Relaxed structures: Os2PO5

In Os2PO5, a fraction x of the Os atoms was replaced by Ru. Every composition used one cell of 16 atoms with 4 of these sites, and the atoms and the lattice relaxed.

RuOs3P2O10 (C2/m), relaxed in PBEsol (VASP):
{"group": "C2/m", "cell": {"a": 13.721, "b": 5.409, "c": 5.376, "beta": 112.69}, "sites": [["O", "4i", 0.1253, 0, 0.3768], ["O", "4i", 0.1805, 0.5, 0.1874], ["O", "4i", 0.1972, 0.5, 0.7179], ["O", "8j", 0.0601, 0.258, 0.8078], ["Os", "2c", 0, 0, 0.5], ["Os", "4f", 0.25, 0.25, 0.5], ["P", "4i", 0.124, 0.5, 0.8768], ["Ru", "2a", 0, 0, 0]]}

RuOsPO5 (C2/c), relaxed in PBEsol (VASP):
{"group": "C2/c", "cell": {"a": 7.617, "b": 7.615, "c": 7.353, "beta": 121.03}, "sites": [["O", "4e", 0, 0.377, 0.25], ["O", "8f", 0.0471, 0.2431, 0.6109], ["O", "8f", 0.1858, 0.0005, 0.8705], ["Os", "4b", 0, 0.5, 0], ["P", "4e", 0, 0.1237, 0.75], ["Ru", "4d", 0.25, 0.25, 0.5]]}

Ru3OsP2O10 (C2/m), relaxed in PBEsol (VASP):
{"group": "C2/m", "cell": {"a": 13.661, "b": 5.361, "c": 5.389, "beta": 113.17}, "sites": [["O", "4i", 0.1248, 0, 0.3768], ["O", "4i", 0.1877, 0.5, 0.1853], ["O", "4i", 0.1941, 0.5, 0.7072], ["O", "8j", 0.0605, 0.2569, 0.8099], ["Os", "2c", 0, 0, 0.5], ["P", "4i", 0.1264, 0.5, 0.8774], ["Ru", "2a", 0, 0, 0], ["Ru", "4f", 0.25, 0.25, 0.5]]}
